Relaxed structures: CuRh2O4

In CuRh2O4, a fraction x of the Cu atoms was replaced by Co. Every composition used one cell of 14 atoms with 2 of these sites, and the atoms and the lattice relaxed.

CuRh2O4 (Fd-3m), spin-polarized, relaxed in PBEsol (Quantum ESPRESSO):
{"group": "Fd-3m", "origin": 2, "cell": {"a": 8.479}, "sites": [["Cu", "8b", 0.125, 0.125, 0.625], ["O", "32e", 0.0109, 0.0109, 0.2391], ["Rh", "16c", 0, 0, 0]]}

CoRh2O4 (Fd-3m), spin-polarized, relaxed in PBEsol (Quantum ESPRESSO):
{"group": "Fd-3m", "origin": 2, "cell": {"a": 8.438}, "sites": [["Co", "8b", 0.125, 0.125, 0.625], ["O", "32e", 0.0078, 0.0078, 0.2422], ["Rh", "16c", 0, 0, 0]]}
